Monoclinic BaWP3 from first principles

BaWP3 was modelled from BaWN3 (C2/m) by replacing N by P.

How was it computed?
We optimised the atoms and lattice with plane-wave r2SCAN in VASP, keeping the symmetry. For comparison we relaxed it with PBEsol (VASP) and the machine-learned potential PET-OMat-S.

Computing times, on virtual CPUs of a shared AMD EPYC server
Method | k-points | One run
r2SCAN (VASP) | 8×8×5 | not given
r2SCAN (GPAW) | 8×8×5 | 25 min on 8 CPUs
PBEsol (VASP) | 8×8×5 | not given
rMGGAC (VASP) | 8×8×5 | not given
PET-OMat-S | n/a | under 1 s on 1 CPU
One run is the wall time to compute the 10-atom cell from scratch, at fixed geometry with those k-points, plus any analysis of its bands, orbitals and charges, which differs between methods.

An atom moved by 1.3 Å as the cell relaxed, so its bonds may not be those that it was built with. A machine-learned potential finds that this structure, once disturbed, distorts and gains at least 9 meV per atom. The formation energy's elemental references include orthorhombic P. The density of states is a broadened average over interpolated bands, and can be 20% or more from the value at the Fermi level itself.

Where are the atoms?
{"space_group": "C2/m (No. 12)", "abc_angstrom": [16.644, 4.329, 7.164], "angles": [90, 96.13, 90], "sites": [["P", "4i", 0.771, 0, 0.1017], ["P", "4i", 0.2876, 0, 0.4625], ["P", "4i", 0.4673, 0, 0.1262], ["Ba", "4i", 0.1097, 0, 0.2382], ["W", "4i", 0.3306, 0, 0.1677]]}

What is known of its stability?
At 0 K, PET-OMat-S finds it unstable, with imaginary vibration at the zone centre (down to 43i cm⁻¹).

What does the calculation predict?
Method | Formation energy (eV/atom) | Volume per atom (Å³) | Density of states at E_F (states/eV per atom)
r2SCAN | −0.465 | 25.66 | 0.32
PBEsol | −0.395 | 24.60 | 0.36
PET-OMat-S | −0.369 | 25.76 | n/a

It has no band gap in r2SCAN, and the states at the Fermi level are mainly W d and P p.